Relaxed structures: FeGeSi

Shear strain was applied to FeGeSi between [001] and [100]. The strain is the decrease of the right angle between them, in hundredths of a radian. Indices refer to the conventional cell of the ordered crystal (Ima2). On the tetragonal axes of the simpler crystal in which Si and Ge aren't told apart, [001] is of the type <100> and [100] is of the type <001>. Only the atoms relaxed in the strained cells.

FeGeSi (Ima2), spin-polarized, relaxed in PBE:
{"group": "Ima2", "cell": {"a": 4.852, "b": 5.747, "c": 5.738}, "sites": [["Fe", "4a", 0, 0, 0.7571], ["Ge", "4b", 0.25, 0.1503, 0.4017], ["Si", "4b", 0.25, 0.6607, 0.5912]]}

FeGeSi (Ima2), +1.8% shear strain between [001] and [100], spin-polarized, relaxed in PBE:
{"group": "Cc", "cell": {"a": 7.448, "b": 5.747, "c": 4.853, "beta": 129.62}, "sites": [["Fe", "4a", 0.2429, 0.4997, 0.7426], ["Ge", "4a", 0.0984, 0.1503, 0.8484], ["Si", "4a", 0.4087, 0.1608, 0.659]]}

FeGeSi (Ima2), +3.6% shear strain between [001] and [100], spin-polarized, relaxed in PBE:
{"group": "Cc", "cell": {"a": 7.381, "b": 5.747, "c": 4.853, "beta": 129.02}, "sites": [["Fe", "4a", 0.2428, 0.4994, 0.7422], ["Ge", "4a", 0.0986, 0.1504, 0.8486], ["Si", "4a", 0.4086, 0.1609, 0.6592]]}

FeGeSi (Ima2), +5.4% shear strain between [001] and [100], spin-polarized, relaxed in PBE:
{"group": "Cc", "cell": {"a": 7.315, "b": 5.747, "c": 4.854, "beta": 128.41}, "sites": [["Fe", "4a", 0.2428, 0.4991, 0.7419], ["Ge", "4a", 0.0989, 0.1505, 0.849], ["Si", "4a", 0.4083, 0.161, 0.6591]]}
